Relaxed structures: Y3Pd2

One point defect at a time was put into Y3Pd2: Pd interstitial; H interstitial. The perfect cell has 30 atoms. Its lattice was held, and the atoms relaxed.

Y3Pd2 (R-3), relaxed in r2SCAN:
{"group": "R-3", "cell": {"a": 8.775, "c": 16.551}, "sites": [["Pd", "18f", 0.021, 0.6106, 0.5684], ["Y", "3a", 0, 0, 0], ["Y", "6c", 0, 0, 0.205], ["Y", "18f", 0.0146, 0.2512, 0.5925]]}

Y3Pd2 (R-3), relaxed in PBEsol:
{"group": "R-3", "cell": {"a": 8.676, "c": 16.308}, "sites": [["Pd", "18f", 0.0212, 0.6107, 0.5685], ["Y", "3a", 0, 0, 0], ["Y", "6c", 0, 0, 0.2045], ["Y", "18f", 0.0133, 0.2503, 0.5925]]}

Y3Pd2 (R-3), relaxed in r2SCAN+D3(BJ)-ATM:
{"group": "R-3", "cell": {"a": 8.736, "c": 16.487}, "sites": [["Pd", "18f", 0.0209, 0.6107, 0.5685], ["Y", "3a", 0, 0, 0], ["Y", "6c", 0, 0, 0.2052], ["Y", "18f", 0.0139, 0.25, 0.5925]]}

A neutral Pd interstitial in Y3Pd2 (R-3), 30-atom cell, relaxed in r2SCAN:
{"group": "R-3", "cell": {"a": 8.775, "c": 33.103}, "sites": [["Pd", "3b", 0, 0, 0.5], ["Pd", "18f", 0.0201, 0.4097, 0.9667], ["Pd", "18f", 0.0214, 0.4103, 0.4648], ["Y", "6c", 0, 0, 0.1498], ["Y", "6c", 0, 0, 0.2522], ["Y", "6c", 0, 0, 0.3537], ["Y", "18f", 0.01, 0.7447, 0.4518], ["Y", "18f", 0.0176, 0.7667, 0.9548]]}

A neutral Pd interstitial in Y3Pd2 (R-3), 30-atom cell, relaxed in PBEsol:
{"group": "R-3", "cell": {"a": 8.676, "c": 32.615}, "sites": [["Pd", "3a", 0, 0, 0], ["Pd", "18f", 0.0212, 0.6118, 0.9649], ["Pd", "18f", 0.0217, 0.6109, 0.4668], ["Y", "6c", 0, 0, 0.1462], ["Y", "6c", 0, 0, 0.2477], ["Y", "6c", 0, 0, 0.3499], ["Y", "18f", 0.0093, 0.2654, 0.9517], ["Y", "18f", 0.0158, 0.2496, 0.4547]]}

A neutral Pd interstitial in Y3Pd2 (R-3), 30-atom cell, relaxed in r2SCAN+D3(BJ)-ATM:
{"group": "R-3", "cell": {"a": 8.736, "c": 32.974}, "sites": [["Pd", "3b", 0, 0, 0.5], ["Pd", "18f", 0.0202, 0.4094, 0.9667], ["Pd", "18f", 0.0211, 0.4091, 0.4648], ["Y", "6c", 0, 0, 0.1498], ["Y", "6c", 0, 0, 0.2523], ["Y", "6c", 0, 0, 0.354], ["Y", "18f", 0.0091, 0.7442, 0.4517], ["Y", "18f", 0.0169, 0.7671, 0.9548]]}

A neutral H interstitial in Y3Pd2 (R-3), 30-atom cell, relaxed in r2SCAN:
{"group": "R-3", "cell": {"a": 8.775, "c": 33.103}, "sites": [["H", "3b", 0, 0, 0.5], ["Pd", "18f", 0.0193, 0.4091, 0.4657], ["Pd", "18f", 0.0213, 0.4103, 0.9658], ["Y", "6c", 0, 0, 0.1476], ["Y", "6c", 0, 0, 0.25], ["Y", "6c", 0, 0, 0.3527], ["Y", "18f", 0.0134, 0.7628, 0.9535], ["Y", "18f", 0.0161, 0.7644, 0.4538]]}

A neutral H interstitial in Y3Pd2 (R-3), 30-atom cell, relaxed in PBEsol:
{"group": "R-3", "cell": {"a": 8.676, "c": 32.615}, "sites": [["H", "3a", 0, 0, 0], ["Pd", "18f", 0.0198, 0.61, 0.9656], ["Pd", "18f", 0.0215, 0.6109, 0.4656], ["Y", "6c", 0, 0, 0.1475], ["Y", "6c", 0, 0, 0.25], ["Y", "6c", 0, 0, 0.3523], ["Y", "18f", 0.0126, 0.2499, 0.4536], ["Y", "18f", 0.0143, 0.2503, 0.9538]]}

A neutral H interstitial in Y3Pd2 (R-3), 30-atom cell, relaxed in r2SCAN+D3(BJ)-ATM:
{"group": "R-3", "cell": {"a": 8.736, "c": 32.974}, "sites": [["H", "3b", 0, 0, 0.5], ["Pd", "18f", 0.0192, 0.4088, 0.4657], ["Pd", "18f", 0.0212, 0.4101, 0.9657], ["Y", "6c", 0, 0, 0.1475], ["Y", "6c", 0, 0, 0.2501], ["Y", "6c", 0, 0, 0.3529], ["Y", "18f", 0.0128, 0.7634, 0.9535], ["Y", "18f", 0.0153, 0.7645, 0.4538]]}
